Magnetic moments of NaCrAsO4 (P-1)

The starting structure is that of NaNiAsO4 (R-3), with Ni replaced by Cr.

VASP relaxed the atoms and the lattice in PBE+U, with PBE PAW potentials (O, Na_pv, Cr_pv, As), a 520 eV cutoff, Gaussian smearing of 0.05 eV, U = 3.7 eV on Cr d and 5×5×5 k-points along the computed cell's own vectors. r2SCAN was run once at that geometry, with no U, from the same starting spins. Its potential for Cr has the 3p shell in the core. The spins are collinear and spin–orbit coupling is left out, so no moment has an orbital part. An atom's moment is the part within a sphere round it, so the atoms' moments needn't add up to the cell's. In a test, such moments on V to Ni lay typically 0.2 to 0.4 μB from measured ordered moments. In a test, a search of spin orders like the one below ended with antiparallel spins for three in four known antiferromagnets, and with parallel ones for seven in eight ferromagnets.

Computing times, on virtual CPUs of a shared Intel Xeon server
Method | k-points | Work | Runs | Total CPU time
PBE+U (VASP) | 5×5×5 | 1 cell of 14 atoms, relaxed | 47 | 14 h
r2SCAN (VASP) | 5×5×5 | 1 cell of 14 atoms, fixed geometry | 1 | 55 min
A total includes any relaxation, mostly from another method's geometry, and further runs for band edges, spin states, other properties or references, whose cells and meshes can differ.

The PBE+U formation energy is against the pure elements, each relaxed by the same method but with no U on Cr. It includes the fitted corrections of Wang et al. (2021) that the Materials Project uses: −0.687 eV for each O and −1.999 eV for each Cr. In a test on known compounds, such values lay typically 0.05 eV per atom from measured enthalpies, and over 0.18 in one case of ten. It doesn't show whether the crystal is stable against other compounds.

Net spin moment of the 14-atom cell: PBE+U gives 8.00 μB, r2SCAN gives 8.00 μB
Formation energy: PBE+U gives −1.937 eV/atom
Volume: PBE+U gives 15.41 Å³ per atom

In PBE+U the state given has parallel spins, and a gap at the computed k-points. Its spins started with sizes of 4 μB on Cr. The crystal was first relaxed from a start with parallel spins, and two other patterns of signs were then tried at that geometry. The first state was taken further. The nearest other had antiparallel spins that cancel, and lay within 1 meV per atom of Cr of it, above or below. So small a difference leaves the true order open. While the symmetry was kept, the lowest of these states had partly filled d levels and no gap. So it was relaxed again with no symmetry, which lets the d orbitals fill otherwise. That lowered it by 82 meV per atom, and gave the structure and values here. The orders weren't compared again. Any distortions of under 0.02 Å were then averaged out. The crystal started in the space group R-3 and ended in P-1. That change may belong to this one state at 0 K, and need not be seen in a sample.

The crystal is triclinic, P-1 (No. 2), with a = 4.874 Å, b = 5.389 Å, c = 9.152 Å, α = 99.5°, β = 92.1°, γ = 113.7°. These and the sites are of the conventional cell, and the computed one has 14 atoms.

Element | Site | Position | Spin moment in PBE+U (μB) | Spin moment in r2SCAN (μB)
O | 2i | 0.6234, 0.3244, 0.3848 | 0.00 | 0.00
O | 2i | 0.3412, 0.1390, 0.7920 | 0.00 | 0.00
O | 2i | 0.9313, 0.4136, 0.1370 | −0.01 | 0.00
O | 2i | 0.2932, 0.0986, 0.1031 | 0.01 | 0.02
Na | 2i | 0.3341, 0.5912, 0.3645 | 0.00 | 0.00
Cr | 2i | 0.1506, 0.2913, 0.9616 | 3.72 | 3.70
As | 2i | 0.6263, 0.1691, 0.2097 | 0.02 | 0.03